Relaxed structures: PdNiAu6

In PdNiAu6, every Ni atom was replaced by Co or Cu. Each began in the structure of PdNiAu6, and the atoms and the lattice relaxed within its symmetry.

PdNiAu6 (I4/mmm), relaxed in PBEsol (VASP):
{"group": "I4/mmm", "cell": {"a": 4.031, "c": 15.619}, "sites": [["Au", "4e", 0, 0, 0.2505], ["Au", "8g", 0, 0.5, 0.1171], ["Ni", "2a", 0, 0, 0], ["Pd", "2b", 0, 0, 0.5]]}
